Computed properties of MgSiO3 (R3c)

The starting structure is that of Ga2O3 (R-3c), with Ga replaced by equal parts of Mg and Si in one ordered arrangement.

Structure relaxed by PBEsol in our DFT code. Also run on that structure: G0W0@PBE (VASP). Relaxed separately: the machine-learned potential MACE-MPA-0.

Computing times, on virtual CPUs of a shared Intel Xeon (Granite Rapids) server
Method | k-points | One run
PBEsol (our DFT code) | 6×6×6 | 22 s on 1 CPU
r2SCAN+rVV10 (our DFT code) | 6×6×6 | 23 s on 1 CPU
HSE06 (our DFT code) | 4×4×4 | 34 s on 1 CPU
G0W0@PBE (VASP) | 3×3×3 | not given
MACE-MPA-0 | n/a | under 1 s on 1 CPU
One run is the wall time to compute the 10-atom cell from scratch, at fixed geometry with those k-points, plus any analysis of its bands, orbitals and charges, which differs between methods.

The G0W0@PBE gap is rough, as its k-mesh is coarse. In PBEsol, the valence edge lies off the points of symmetry and was only roughly located, which at times puts the hole mass 10% or more off.

data_MgSiO3
_symmetry_space_group_name_H-M 'R3c'
_symmetry_Int_Tables_number 161
_cell_length_a 4.846
_cell_length_b 4.846
_cell_length_c 12.419
_cell_angle_alpha 90
_cell_angle_beta 90
_cell_angle_gamma 120
loop_
_atom_site_label
_atom_site_fract_x
_atom_site_fract_y
_atom_site_fract_z
O1 0.0631 0.326 0.2434
Mg1 0 0 0.3698
Si1 0 0 0.15

Mg has 6 O at 2.00 to 2.14 Å; Si has 6 O at 1.76 to 1.86 Å.

Property | Method and value
Band gap (eV) | PBEsol gives 5.42, G0W0@PBE gives 8.22
Formation energy (eV/atom) | PBEsol gives −2.725, MACE-MPA-0 gives −2.732
Volume per atom (Å³) | PBEsol gives 8.42, MACE-MPA-0 gives 8.65
Bulk modulus (GPa) | PBEsol gives 231, MACE-MPA-0 gives 216
Harmonic-mean electron mass (m_e) | PBEsol gives 0.426
Harmonic-mean hole mass (m_e) | PBEsol gives 1.79

In PBEsol the gap is indirect; the valence edge is mainly O p; the conduction edge is mainly O s and Si s.

A sample of this composition has been made, with a cell that fits R-3 (Reynard et al., 1996).

At 0 K, PBEsol finds no imaginary vibration at the zone centre.